Ir3NiCu2 (P4mm)

This crystal was built from Co3NiCu2 (P4mm; itself made from Co by substitution) by replacing Co by Ir.

The geometry is from r2SCAN (VASP, 500 eV cutoff) under symmetry constraints. Values from the machine-learned potential PET-OMat-S follow a separate relaxation.

Computing times, on virtual CPUs of a shared Intel Xeon server
Method | k-points | One run
r2SCAN (VASP) | 15×15×4 | not given
r2SCAN (GPAW) | 15×15×4 | 4.2 min on 8 CPUs
r2SCAN-L (VASP) | 15×15×4 | not given
revTPSS (VASP) | 15×15×4 | not given
PET-OMat-S | n/a | under 1 s on 1 CPU
One run is the wall time to compute the 6-atom cell from scratch, at fixed geometry with those k-points, plus any analysis of its bands, orbitals and charges, which differs between methods.

The properties listed below are for a state with no moment on Ni. The density of states is a broadened average over interpolated bands, and can be 20% or more from the value at the Fermi level itself.

Tetragonal, P4mm (No. 99), with a = 2.696 Å, c = 10.595 Å
Ir 1a (0, 0, 0.0001), 1b (1/2, 1/2, 0.4956), 1a (0, 0, 0.6711)
Ni 1b (1/2, 1/2, 0.8398)
Cu 1b (1/2, 1/2, 0.1703), 1a (0, 0, 0.3230)

Method | Formation energy (eV/atom) | Volume per atom (Å³) | Bulk modulus (GPa) | Density of states at E_F (states/eV per atom)
r2SCAN | 0.076 | 12.84 | n/a | 0.91
PET-OMat-S | 0.071 | 13.13 | 226 | n/a

It has no band gap in r2SCAN, and the states at the Fermi level are mainly Ir d and Ni d.

At 0 K, PET-OMat-S finds no imaginary vibration at the zone centre. In r2SCAN it is unstable against its elements.